Relaxed structures: Zr3Si3N8

In Zr3Si3N8, one N atom in 16 (next to 3 Si) was replaced by C, O or S. All runs used one cell of 28 atoms, in which the atoms and the lattice relaxed.

C substituting for N (next to 3 Si) in Zr3Si3N8 (R3), 1 in 16, spin-polarized, relaxed in PBEsol (VASP):
{"group": "R3", "cell": {"a": 9.258, "c": 13.334}, "sites": [["C", "3a", 0, 0, 0.5407], ["N", "3a", 0, 0, 0.0371], ["N", "3a", 0, 0, 0.2391], ["N", "3a", 0, 0, 0.7321], ["N", "9b", 0.0097, 0.4636, 0.4707], ["N", "9b", 0.0179, 0.4754, 0.9733], ["N", "9b", 0.1082, 0.7574, 0.1016], ["N", "9b", 0.1127, 0.7514, 0.6005], ["Si", "9b", 0.1662, 0.7251, 0.2217], ["Si", "9b", 0.1748, 0.7248, 0.7209], ["Zr", "9b", 0.2138, 0.4287, 0.4469], ["Zr", "9b", 0.214, 0.7854, 0.948]]}

O substituting for N (next to 3 Si) in Zr3Si3N8 (R3), 1 in 16, relaxed in PBEsol (VASP):
{"group": "R3", "cell": {"a": 9.25, "c": 13.438}, "sites": [["N", "3a", 0, 0, 0.0395], ["N", "3a", 0, 0, 0.2462], ["N", "3a", 0, 0, 0.7404], ["N", "9b", 0.0016, 0.4575, 0.97], ["N", "9b", 0.0057, 0.4636, 0.4701], ["N", "9b", 0.1107, 0.7504, 0.6006], ["N", "9b", 0.112, 0.7509, 0.0999], ["O", "3a", 0, 0, 0.539], ["Si", "9b", 0.1634, 0.7222, 0.2209], ["Si", "9b", 0.1708, 0.7211, 0.721], ["Zr", "9b", 0.2062, 0.4265, 0.9482], ["Zr", "9b", 0.2088, 0.4285, 0.4475]]}

S substituting for N (next to 3 Si) in Zr3Si3N8 (R3), 1 in 16, relaxed in PBEsol (VASP):
{"group": "R3", "cell": {"a": 9.573, "c": 13.222}, "sites": [["N", "3a", 0, 0, 0.0384], ["N", "3a", 0, 0, 0.2533], ["N", "3a", 0, 0, 0.7513], ["N", "9b", 0.0099, 0.4736, 0.9733], ["N", "9b", 0.0959, 0.7545, 0.0983], ["N", "9b", 0.1165, 0.7459, 0.5971], ["N", "9b", 0.1199, 0.3462, 0.8032], ["S", "3a", 0, 0, 0.5106], ["Si", "9b", 0.136, 0.722, 0.2198], ["Si", "9b", 0.179, 0.7239, 0.72], ["Zr", "9b", 0.1935, 0.4313, 0.4495], ["Zr", "9b", 0.2022, 0.4334, 0.9542]]}
